Relaxed structures: Ga4Se3S

One point defect at a time was put into Ga4Se3S: S vacancy; Se vacancy (site 1 of 3); Ga vacancy (site 4 of 4). The perfect cell has 32 atoms. Its lattice was held, and the atoms relaxed.

A neutral S vacancy in Ga4Se3S (P3m1), 32-atom cell, relaxed in r2SCAN+D3(BJ) (VASP):
{"group": "P3m1", "cell": {"a": 7.421, "c": 15.924}, "sites": [["Ga", "1a", 0, 0, 0.1704], ["Ga", "1a", 0, 0, 0.3227], ["Ga", "1c", "2/3", "1/3", 0.6821], ["Ga", "1c", "2/3", "1/3", 0.8347], ["Ga", "3d", 0.0003, 0.5001, 0.1693], ["Ga", "3d", 0.0003, 0.5002, 0.3219], ["Ga", "3d", 0.1591, 0.3182, 0.834], ["Ga", "3d", 0.165, 0.33, 0.6796], ["S", "3d", 0.0018, 0.5009, 0.8952], ["Se", "1a", 0, 0, 0.6032], ["Se", "1c", "2/3", "1/3", 0.0961], ["Se", "1c", "2/3", "1/3", 0.3957], ["Se", "3d", 0.166, 0.3319, 0.0956], ["Se", "3d", 0.1669, 0.3339, 0.3962], ["Se", "3d", 0.5007, 0.0013, 0.6073]]}

A neutral Se vacancy (site 1 of 3) in Ga4Se3S (P3m1), 32-atom cell, relaxed in r2SCAN+D3(BJ) (VASP):
{"group": "P3m1", "cell": {"a": 7.421, "c": 15.924}, "sites": [["Ga", "1a", 0, 0, 0.1724], ["Ga", "1a", 0, 0, 0.3248], ["Ga", "1c", "2/3", "1/3", 0.675], ["Ga", "1c", "2/3", "1/3", 0.8274], ["Ga", "3d", 0.0001, 0.5001, 0.3259], ["Ga", "3d", 0.0002, 0.5001, 0.1733], ["Ga", "3d", 0.1523, 0.3046, 0.6758], ["Ga", "3d", 0.1639, 0.3277, 0.8304], ["S", "1a", 0, 0, 0.8981], ["S", "3d", 0.5003, 0.0006, 0.8914], ["Se", "1c", "2/3", "1/3", 0.0995], ["Se", "1c", "2/3", "1/3", 0.3995], ["Se", "3d", 0.0027, 0.5014, 0.605], ["Se", "3d", 0.166, 0.332, 0.3997], ["Se", "3d", 0.167, 0.334, 0.0992]]}

A neutral Se vacancy (site 1 of 3) in Ga4Se3S (P3m1), 32-atom cell, relaxed in PBE+D3(BJ) (GPAW):
{"group": "P3m1", "cell": {"a": 7.472, "c": 15.825}, "sites": [["Ga", "1a", 0, 0, 0.1713], ["Ga", "1a", 0, 0, 0.3259], ["Ga", "1c", "2/3", "1/3", 0.6731], ["Ga", "1c", "2/3", "1/3", 0.8277], ["Ga", "3d", 0.0002, 0.5001, 0.1726], ["Ga", "3d", 0.0002, 0.5001, 0.3275], ["Ga", "3d", 0.1502, 0.3005, 0.6737], ["Ga", "3d", 0.1634, 0.3267, 0.831], ["S", "1a", 0, 0, 0.9019], ["S", "3d", 0.5003, 0.0006, 0.8938], ["Se", "1c", "2/3", "1/3", 0.0964], ["Se", "1c", "2/3", "1/3", 0.4032], ["Se", "3d", 0.0038, 0.5019, 0.6016], ["Se", "3d", 0.1657, 0.3315, 0.4035], ["Se", "3d", 0.1671, 0.3343, 0.0961]]}

A neutral Ga vacancy (site 4 of 4) in Ga4Se3S (P3m1), 32-atom cell, spin-polarized, relaxed in r2SCAN+D3(BJ) (VASP):
31
Lattice="7.4208 0 0 -3.7104 6.4266 0 0 0 15.924" pbc="T T T"
Se 2.204 0.866 1.41
Se 3.81 4.222 1.552
Se 6.064 1.13 2.3
Se 0.195 3.817 2.3
Ga 3.816 2.044 2.663
Ga -1.721 5.306 2.663
Ga 2.036 5.247 2.887
Ga -0.265 2.291 4.483
Ga 3.58 2.224 5.069
Ga -1.995 5.421 5.069
Ga 1.777 5.396 5.318
Se 1.517 1.262 5.906
Se 5.49 1.219 6.181
Se -0.17 4.269 6.181
Se 3.664 4.306 6.377
Se -0.031 2.155 9.622
Se 3.672 2.155 9.63
Se -1.889 5.375 9.63
Se 1.817 5.373 9.617
Ga 1.818 1.088 10.815
Ga 5.535 1.086 10.8
Ga -0.032 4.296 10.8
Ga 3.67 4.303 10.797
Ga 5.54 1.084 13.242
Ga -0.028 4.293 13.242
Ga 3.673 4.301 13.237
Ga 1.821 1.087 13.258
S 3.686 2.161 14.242
S -1.887 5.361 14.242
S -0.035 2.158 14.267
S 1.82 5.371 14.262

A neutral Ga vacancy (site 4 of 4) in Ga4Se3S (P3m1), 32-atom cell, spin-polarized, relaxed in PBE+D3(BJ) (GPAW):
31
Lattice="7.4715 0 0 -3.7358 6.4705 0 0 0 15.8253" pbc="T T T"
Se 2.177 0.895 1.39
Se 3.841 4.248 1.488
Se 6.122 1.144 2.258
Se 0.199 3.825 2.258
Ga 3.85 2.061 2.641
Ga -1.732 5.334 2.641
Ga 2.063 5.275 2.868
Ga -0.274 2.311 4.457
Ga 3.6 2.246 5.071
Ga -2.017 5.458 5.071
Ga 1.789 5.433 5.317
Se 1.512 1.279 5.924
Se 5.538 1.238 6.196
Se -0.175 4.284 6.196
Se 3.691 4.335 6.417
Se -0.03 2.17 9.492
Se 3.698 2.167 9.502
Se -1.9 5.413 9.502
Se 1.829 5.41 9.491
Ga 1.829 1.096 10.716
Ga 5.575 1.095 10.702
Ga -0.032 4.324 10.702
Ga 3.697 4.332 10.696
Ga 1.833 1.094 13.18
Ga 5.581 1.09 13.167
Ga -0.025 4.321 13.167
Ga 3.701 4.329 13.159
S -0.034 2.172 14.224
S 3.712 2.173 14.195
S -1.898 5.398 14.195
S 1.836 5.406 14.216
